Orthorhombic Pt3In3Ga2 from first principles

This crystal was modelled from Pt3Cd3Sn2 (Pmm2; itself made from Ag3Sn by substitution) by replacing Sn by Ge, then replacing Ge by In, then replacing In by Ga, then replacing Cd by In.

The geometry is from PBEsol (VASP, 450 eV cutoff) under symmetry constraints. Values from the machine-learned potential PET-OMat-S follow a separate relaxation.

Computing times, on virtual CPUs of a shared server
Method | k-points | One run
PBEsol (VASP) | 8×6×7 | 3.7 min on 2 CPUs
PET-OMat-S | n/a | under 1 s on 1 CPU
One run is the wall time to compute the 8-atom cell from scratch, at fixed geometry with those k-points, plus any analysis of its bands, orbitals and charges, which differs between methods.

The cell's proportions changed by 46% as it relaxed. A machine-learned potential finds that this structure, once disturbed, distorts and gains at least 99 meV per atom. The density of states is a broadened average over interpolated bands, and can be 20% or more from the value at the Fermi level itself.

Formation energy (eV/atom): PBEsol gives −0.262, PET-OMat-S gives −0.275
Volume per atom (Å³): PBEsol gives 19.38, PET-OMat-S gives 20.49
Density of states at E_F (states/eV per atom): PBEsol gives 0.34

It has no band gap in PBEsol.

At 0 K, PET-OMat-S finds it unstable, with imaginary vibration at the zone centre (down to 47i cm⁻¹).

data_Pt3In3Ga2
_symmetry_space_group_name_H-M 'Pmm2'
_symmetry_Int_Tables_number 25
_cell_length_a 3.573
_cell_length_b 6.989
_cell_length_c 6.209
_cell_angle_alpha 90
_cell_angle_beta 90
_cell_angle_gamma 90
loop_
_atom_site_label
_atom_site_fract_x
_atom_site_fract_y
_atom_site_fract_z
In1 0 0.5 0.25
In2 0 0.2288 0.8591
Ga1 0 0 0.3633
Ga2 0.5 0.5 0.6151
Pt1 0.5 0 0.6408
Pt2 0.5 0.2095 0.2063